Relaxed structures: Sc2Pd2Ag

In Sc2Pd2Ag, one Pd atom in 12 was replaced by Fe, Ni or Zn. All runs used one cell of 30 atoms, in which the atoms and the lattice relaxed.

Sc2Pd2Ag (P4/mbm), relaxed in HSE06:
{"group": "P4/mbm", "cell": {"a": 7.463, "c": 3.345}, "sites": [["Ag", "2b", 0, 0, 0.5], ["Pd", "4h", 0.1321, 0.3679, 0.5], ["Sc", "4g", 0.1673, 0.6673, 0]]}

Fe substituting for Pd in Sc2Pd2Ag (P4/mbm), 1 in 12, relaxed in r2SCAN:
{"group": "Amm2", "cell": {"a": 10.034, "b": 10.432, "c": 10.414}, "sites": [["Ag", "4d", 0, 0.2479, 0.7514], ["Ag", "8f", 0.3338, 0.2481, 0.2512], ["Fe", "2a", 0, 0, 0.8637], ["Pd", "2a", 0, 0, 0.1301], ["Pd", "4c", 0.3408, 0, 0.1326], ["Pd", "4c", 0.3488, 0, 0.8666], ["Pd", "4d", 0, 0.1334, 0.5017], ["Pd", "8f", 0.3188, 0.1333, 0.5034], ["Sc", "2b", 0.5, 0, 0.3413], ["Sc", "2b", 0.5, 0, 0.6579], ["Sc", "4c", 0.1594, 0, 0.6824], ["Sc", "4c", 0.1644, 0, 0.3298], ["Sc", "4e", 0.5, 0.1776, 0.0021], ["Sc", "8f", 0.1616, 0.1581, 0.9889]]}

Fe substituting for Pd in Sc2Pd2Ag (P4/mbm), 1 in 12, relaxed in PBEsol:
{"group": "Amm2", "cell": {"a": 9.941, "b": 10.339, "c": 10.319}, "sites": [["Ag", "4d", 0, 0.2485, 0.7512], ["Ag", "8f", 0.3338, 0.2481, 0.2514], ["Fe", "2a", 0, 0, 0.8644], ["Pd", "2a", 0, 0, 0.1293], ["Pd", "4c", 0.3419, 0, 0.1323], ["Pd", "4c", 0.3502, 0, 0.8667], ["Pd", "4d", 0, 0.1334, 0.5017], ["Pd", "8f", 0.3171, 0.1329, 0.5036], ["Sc", "2b", 0.5, 0, 0.3416], ["Sc", "2b", 0.5, 0, 0.6571], ["Sc", "4c", 0.1596, 0, 0.6835], ["Sc", "4c", 0.1644, 0, 0.3288], ["Sc", "4e", 0.5, 0.1795, 0.0023], ["Sc", "8f", 0.1625, 0.1583, 0.9886]]}

Fe substituting for Pd in Sc2Pd2Ag (P4/mbm), 1 in 12, relaxed in HSE06:
{"group": "Amm2", "cell": {"a": 10.05, "b": 10.478, "c": 10.464}, "sites": [["Ag", "4d", 0, 0.2487, 0.7514], ["Ag", "8f", 0.3337, 0.2478, 0.2515], ["Fe", "2a", 0, 0, 0.8626], ["Pd", "2a", 0, 0, 0.1307], ["Pd", "4c", 0.3409, 0, 0.1322], ["Pd", "4c", 0.3483, 0, 0.8666], ["Pd", "4d", 0, 0.1331, 0.5019], ["Pd", "8f", 0.3185, 0.1332, 0.5037], ["Sc", "2b", 0.5, 0, 0.3419], ["Sc", "2b", 0.5, 0, 0.658], ["Sc", "4c", 0.159, 0, 0.6822], ["Sc", "4c", 0.1644, 0, 0.3303], ["Sc", "4e", 0.5, 0.1769, 0.0022], ["Sc", "8f", 0.1602, 0.1571, 0.9883]]}

Ni substituting for Pd in Sc2Pd2Ag (P4/mbm), 1 in 12, relaxed in r2SCAN:
{"group": "Amm2", "cell": {"a": 10.005, "b": 10.44, "c": 10.458}, "sites": [["Ag", "4d", 0, 0.2452, 0.7517], ["Ag", "8f", 0.3324, 0.249, 0.2504], ["Ni", "2a", 0, 0, 0.8707], ["Pd", "2a", 0, 0, 0.1281], ["Pd", "4c", 0.339, 0, 0.1324], ["Pd", "4c", 0.3447, 0, 0.8667], ["Pd", "4d", 0, 0.1329, 0.5001], ["Pd", "8f", 0.3223, 0.1327, 0.5018], ["Sc", "2b", 0.5, 0, 0.3387], ["Sc", "2b", 0.5, 0, 0.6598], ["Sc", "4c", 0.1602, 0, 0.6792], ["Sc", "4c", 0.1644, 0, 0.3292], ["Sc", "4e", 0.5, 0.1754, 0.0019], ["Sc", "8f", 0.1629, 0.1616, 0.9928]]}

Ni substituting for Pd in Sc2Pd2Ag (P4/mbm), 1 in 12, relaxed in PBEsol:
{"group": "Amm2", "cell": {"a": 9.922, "b": 10.354, "c": 10.356}, "sites": [["Ag", "4d", 0, 0.2457, 0.7515], ["Ag", "8f", 0.3325, 0.249, 0.2505], ["Ni", "2a", 0, 0, 0.8708], ["Pd", "2a", 0, 0, 0.1276], ["Pd", "4c", 0.3396, 0, 0.1322], ["Pd", "4c", 0.3456, 0, 0.8669], ["Pd", "4d", 0, 0.1328, 0.5004], ["Pd", "8f", 0.3213, 0.1323, 0.5019], ["Sc", "2b", 0.5, 0, 0.3387], ["Sc", "2b", 0.5, 0, 0.6594], ["Sc", "4c", 0.1609, 0, 0.6796], ["Sc", "4c", 0.1645, 0, 0.3285], ["Sc", "4e", 0.5, 0.1767, 0.002], ["Sc", "8f", 0.1638, 0.162, 0.9929]]}

Ni substituting for Pd in Sc2Pd2Ag (P4/mbm), 1 in 12, relaxed in HSE06:
{"group": "Amm2", "cell": {"a": 10.003, "b": 10.489, "c": 10.532}, "sites": [["Ag", "4d", 0, 0.2456, 0.7513], ["Ag", "8f", 0.3322, 0.249, 0.2505], ["Ni", "2a", 0, 0, 0.8711], ["Pd", "2a", 0, 0, 0.1279], ["Pd", "4c", 0.3403, 0, 0.1318], ["Pd", "4c", 0.3453, 0, 0.8672], ["Pd", "4d", 0, 0.1323, 0.4998], ["Pd", "8f", 0.321, 0.1324, 0.5019], ["Sc", "2b", 0.5, 0, 0.3397], ["Sc", "2b", 0.5, 0, 0.6593], ["Sc", "4c", 0.1597, 0, 0.6799], ["Sc", "4c", 0.1641, 0, 0.3284], ["Sc", "4e", 0.5, 0.1762, 0.0018], ["Sc", "8f", 0.162, 0.161, 0.9929]]}

Zn substituting for Pd in Sc2Pd2Ag (P4/mbm), 1 in 12, relaxed in r2SCAN:
{"group": "Amm2", "cell": {"a": 9.991, "b": 10.497, "c": 10.535}, "sites": [["Ag", "4d", 0, 0.243, 0.7531], ["Ag", "8f", 0.3349, 0.2498, 0.75], ["Pd", "2a", 0, 0, 0.1237], ["Pd", "4c", 0.3239, 0, 0.8671], ["Pd", "4c", 0.3358, 0, 0.1322], ["Pd", "4d", 0, 0.1325, 0.497], ["Pd", "8f", 0.3386, 0.1322, 0.4994], ["Sc", "2b", 0.5, 0, 0.3315], ["Sc", "2b", 0.5, 0, 0.6736], ["Sc", "4c", 0.1646, 0, 0.3292], ["Sc", "4c", 0.1665, 0, 0.6608], ["Sc", "4e", 0.5, 0.1644, 0.9958], ["Sc", "8f", 0.1674, 0.1718, 0.0079], ["Zn", "2a", 0, 0, 0.8714]]}

Zn substituting for Pd in Sc2Pd2Ag (P4/mbm), 1 in 12, relaxed in PBEsol:
{"group": "Amm2", "cell": {"a": 9.902, "b": 10.409, "c": 10.435}, "sites": [["Ag", "4d", 0, 0.2434, 0.7528], ["Ag", "8f", 0.3346, 0.2498, 0.7501], ["Pd", "2a", 0, 0, 0.1239], ["Pd", "4c", 0.3228, 0, 0.8673], ["Pd", "4c", 0.3353, 0, 0.1317], ["Pd", "4d", 0, 0.1321, 0.4969], ["Pd", "8f", 0.3394, 0.1319, 0.4996], ["Sc", "2b", 0.5, 0, 0.3305], ["Sc", "2b", 0.5, 0, 0.6751], ["Sc", "4c", 0.1654, 0, 0.3289], ["Sc", "4c", 0.167, 0, 0.6608], ["Sc", "4e", 0.5, 0.1643, 0.9953], ["Sc", "8f", 0.1678, 0.1729, 0.0082], ["Zn", "2a", 0, 0, 0.8716]]}

Zn substituting for Pd in Sc2Pd2Ag (P4/mbm), 1 in 12, relaxed in HSE06:
{"group": "Amm2", "cell": {"a": 9.969, "b": 10.569, "c": 10.625}, "sites": [["Ag", "4d", 0, 0.2427, 0.7534], ["Ag", "8f", 0.3351, 0.2495, 0.7503], ["Pd", "2a", 0, 0, 0.1229], ["Pd", "4c", 0.3214, 0, 0.8676], ["Pd", "4c", 0.3353, 0, 0.1315], ["Pd", "4d", 0, 0.1323, 0.4962], ["Pd", "8f", 0.3406, 0.1317, 0.4993], ["Sc", "2b", 0.5, 0, 0.3305], ["Sc", "2b", 0.5, 0, 0.675], ["Sc", "4c", 0.1643, 0, 0.3295], ["Sc", "4c", 0.1663, 0, 0.6578], ["Sc", "4e", 0.5, 0.1628, 0.9954], ["Sc", "8f", 0.1673, 0.1732, 0.0098], ["Zn", "2a", 0, 0, 0.8715]]}
